Tetragonal LaHgAl3 from first principles

LaHgAl3 was modelled from LaAuAl3 (I4mm) by replacing Au by Hg.

How was it computed?
PBE: plane-wave DFT, gave the structure
SevenNet-0: machine-learned potential, relaxed for itself
r2SCAN: meta-GGA DFT, relaxed for itself

Computing times, on virtual CPUs of a shared Intel Xeon (Granite Rapids) server
Method | k-points | One run
PBE | 8×8×8 | 39 s on 1 CPU
r2SCAN | 8×8×8 | 26 s on 1 CPU
SevenNet-0 | n/a | under 1 s on 1 CPU
One run is the wall time to compute the 5-atom cell from scratch, at fixed geometry with those k-points, plus any analysis of its bands, orbitals and charges, which differs between methods.

The density of states is a broadened average over interpolated bands, and can be 20% or more from the value at the Fermi level itself. PBE: This metal's shear constants change too much with the k-mesh or smearing to give.

Where are the atoms?
The crystal is tetragonal (I4mm). Its primitive cell in fractional coordinates:
a, b, c = 4.442, 4.442, 6.423 Å; α, β, γ = 110.23°, 69.77°, 90°
Al 0.3882 0.6118 0.2236
Al 0.2564 0.2436 0.4872
Al 0.7564 0.7436 0.4872
La 0.9963 0.0037 0.0074
Hg 0.6187 0.3813 0.7626

What does the calculation predict?
Property | Method and value
Formation energy (eV/atom) | PBE gives −0.395, SevenNet-0 gives −0.412, r2SCAN gives −0.453
Volume per atom (Å³) | PBE gives 22.11, SevenNet-0 gives 22.15, r2SCAN gives 21.81
Bulk modulus (GPa) | PBE gives 71, SevenNet-0 gives 73, r2SCAN gives 77
Density of states at E_F (states/eV per atom) | PBE gives 0.39, r2SCAN gives 0.35
Highest phonon at Γ (cm⁻¹) | PBE gives 330, SevenNet-0 gives 328, r2SCAN gives 343

It has no band gap in PBE. With 11×11×11 k-points in place of 8×8×8, PBE gives a density of states at E_F of 0.43 states/eV per atom.

What is known of its stability?
At 0 K, PBE finds no imaginary vibration at the zone centre.